Relaxed structures: ScVGe2

Films of ScVGe2 with (100) faces were cut to different thicknesses. Each has the bulk's composition, and bare surfaces. Indices refer to the conventional cell of the ordered crystal (Pmn21). The in-plane lattice was held at the bulk's, and all atoms relaxed.

The (100) surface of ScVGe2 (Pmn21), 3.7 Å film, relaxed in PBE (GPAW):
8
Lattice="6.9 0 0 0 5.2005 0 0 0 14.8717" pbc="T T F"
Ge 1.358 4.659 6.213
Ge 5.029 3.16 6.376
Sc 4.02 0.602 6.554
V 0.43 1.98 6.905
V 6.47 4.58 7.967
Sc 2.88 3.202 8.317
Ge 1.871 0.56 8.496
Ge 5.543 2.059 8.659

The (100) surface of ScVGe2 (Pmn21), 5.6 Å film, relaxed in PBE (GPAW):
12
Lattice="6.9 0 0 0 5.2005 0 0 0 16.7433" pbc="T T F"
Sc 3.883 0.581 6.323
Ge 1.332 4.617 6.279
Ge 5.048 3.177 6.359
V 0.461 2.323 7.086
Ge 2.001 0.706 8.372
Ge 5.316 1.552 8.372
Sc 2.983 3.279 8.372
V 6.541 4.271 8.372
V 0.461 2.323 9.657
Sc 3.883 0.581 10.42
Ge 5.048 3.177 10.384
Ge 1.332 4.617 10.464
